Relaxed structures: Ac2YTl3Te6

Biaxial strain was applied to Ac2YTl3Te6 in the (010) plane. Positive strain is tensile. Indices refer to the conventional cell of the ordered crystal (C2/m). On the hexagonal axes of the simpler crystal in which Y and Ac aren't told apart, (010) is of the type {11-20}. The atoms and the rest of the lattice relaxed, so that the only stress is the imposed one.

Ac2YTl3Te6 (C2/m), -1% biaxial strain in the (010) plane, relaxed in HSE06:
{"group": "C2/m", "cell": {"a": 8.046, "b": 14.152, "c": 8.499, "beta": 108.39}, "sites": [["Ac", "4h", 0, 0.1661, 0.5], ["Te", "4i", 0.2401, 0.5, 0.2735], ["Te", "8j", 0.2302, 0.3427, 0.722], ["Tl", "2a", 0, 0, 0], ["Tl", "4g", 0, 0.3307, 0], ["Y", "2d", 0, 0.5, 0.5]]}

Ac2YTl3Te6 (C2/m), -1% biaxial strain in the (010) plane, relaxed in PBEsol:
{"group": "C2/m", "cell": {"a": 7.907, "b": 13.911, "c": 8.306, "beta": 108.48}, "sites": [["Ac", "4h", 0, 0.1656, 0.5], ["Te", "4i", 0.2371, 0.5, 0.2662], ["Te", "8j", 0.2319, 0.3427, 0.7277], ["Tl", "2a", 0, 0, 0], ["Tl", "4g", 0, 0.3282, 0], ["Y", "2d", 0, 0.5, 0.5]]}

Ac2YTl3Te6 (C2/m), -1% biaxial strain in the (010) plane, relaxed in r2SCAN:
{"group": "C2/m", "cell": {"a": 8.067, "b": 14.188, "c": 8.476, "beta": 108.48}, "sites": [["Ac", "4h", 0, 0.166, 0.5], ["Te", "4i", 0.2394, 0.5, 0.2717], ["Te", "8j", 0.2307, 0.3427, 0.7233], ["Tl", "2a", 0, 0, 0], ["Tl", "4g", 0, 0.3299, 0], ["Y", "2d", 0, 0.5, 0.5]]}

Ac2YTl3Te6 (C2/m), +1% biaxial strain in the (010) plane, relaxed in HSE06:
{"group": "C2/m", "cell": {"a": 8.209, "b": 13.967, "c": 8.671, "beta": 108.39}, "sites": [["Ac", "4h", 0, 0.1666, 0.5], ["Te", "4i", 0.2391, 0.5, 0.2771], ["Te", "8j", 0.2315, 0.3428, 0.7193], ["Tl", "2a", 0, 0, 0], ["Tl", "4g", 0, 0.3319, 0], ["Y", "2d", 0, 0.5, 0.5]]}

Ac2YTl3Te6 (C2/m), +1% biaxial strain in the (010) plane, relaxed in PBEsol:
{"group": "C2/m", "cell": {"a": 8.067, "b": 13.709, "c": 8.474, "beta": 108.48}, "sites": [["Ac", "4h", 0, 0.1661, 0.5], ["Te", "4i", 0.2362, 0.5, 0.2698], ["Te", "8j", 0.2334, 0.3427, 0.7254], ["Tl", "2a", 0, 0, 0], ["Tl", "4g", 0, 0.3294, 0], ["Y", "2d", 0, 0.5, 0.5]]}

Ac2YTl3Te6 (C2/m), +1% biaxial strain in the (010) plane, relaxed in r2SCAN:
{"group": "C2/m", "cell": {"a": 8.23, "b": 13.998, "c": 8.647, "beta": 108.48}, "sites": [["Ac", "4h", 0, 0.1664, 0.5], ["Te", "4i", 0.2386, 0.5, 0.2751], ["Te", "8j", 0.2319, 0.3427, 0.7207], ["Tl", "2a", 0, 0, 0], ["Tl", "4g", 0, 0.3311, 0], ["Y", "2d", 0, 0.5, 0.5]]}

Ac2YTl3Te6 (C2/m), +2% biaxial strain in the (010) plane, relaxed in HSE06:
{"group": "C2/m", "cell": {"a": 8.29, "b": 13.883, "c": 8.757, "beta": 108.39}, "sites": [["Ac", "4h", 0, 0.1668, 0.5], ["Te", "4i", 0.2386, 0.5, 0.279], ["Te", "8j", 0.2321, 0.3428, 0.7178], ["Tl", "2a", 0, 0, 0], ["Tl", "4g", 0, 0.3326, 0], ["Y", "2d", 0, 0.5, 0.5]]}

Ac2YTl3Te6 (C2/m), +2% biaxial strain in the (010) plane, relaxed in PBEsol:
{"group": "C2/m", "cell": {"a": 8.147, "b": 13.615, "c": 8.558, "beta": 108.48}, "sites": [["Ac", "4h", 0, 0.1664, 0.5], ["Te", "4i", 0.2357, 0.5, 0.2717], ["Te", "8j", 0.2341, 0.3427, 0.7241], ["Tl", "2a", 0, 0, 0], ["Tl", "4g", 0, 0.33, 0], ["Y", "2d", 0, 0.5, 0.5]]}

Ac2YTl3Te6 (C2/m), +2% biaxial strain in the (010) plane, relaxed in r2SCAN:
{"group": "C2/m", "cell": {"a": 8.312, "b": 13.911, "c": 8.733, "beta": 108.48}, "sites": [["Ac", "4h", 0, 0.1667, 0.5], ["Te", "4i", 0.2381, 0.5, 0.2769], ["Te", "8j", 0.2324, 0.3427, 0.7192], ["Tl", "2a", 0, 0, 0], ["Tl", "4g", 0, 0.3317, 0], ["Y", "2d", 0, 0.5, 0.5]]}

Ac2YTl3Te6 (C2/m), +2% biaxial strain in the (010) plane, other dimensions held, relaxed in HSE06:
{"group": "C2/m", "cell": {"a": 8.29, "b": 14.057, "c": 8.757, "beta": 108.39}, "sites": [["Ac", "4h", 0, 0.1669, 0.5], ["Te", "4i", 0.2401, 0.5, 0.2803], ["Te", "8j", 0.2309, 0.3428, 0.7166], ["Tl", "2a", 0, 0, 0], ["Tl", "4g", 0, 0.3335, 0], ["Y", "2d", 0, 0.5, 0.5]]}

Ac2YTl3Te6 (C2/m), +2% biaxial strain in the (010) plane, other dimensions held, relaxed in PBEsol:
{"group": "C2/m", "cell": {"a": 8.147, "b": 13.807, "c": 8.558, "beta": 108.48}, "sites": [["Ac", "4h", 0, 0.1664, 0.5], ["Te", "4i", 0.2374, 0.5, 0.2732], ["Te", "8j", 0.2329, 0.3427, 0.7228], ["Tl", "2a", 0, 0, 0], ["Tl", "4g", 0, 0.3308, 0], ["Y", "2d", 0, 0.5, 0.5]]}

Ac2YTl3Te6 (C2/m), +2% biaxial strain in the (010) plane, other dimensions held, relaxed in r2SCAN:
{"group": "C2/m", "cell": {"a": 8.312, "b": 14.091, "c": 8.733, "beta": 108.48}, "sites": [["Ac", "4h", 0, 0.1667, 0.5], ["Te", "4i", 0.2396, 0.5, 0.2782], ["Te", "8j", 0.2313, 0.3427, 0.7181], ["Tl", "2a", 0, 0, 0], ["Tl", "4g", 0, 0.3326, 0], ["Y", "2d", 0, 0.5, 0.5]]}
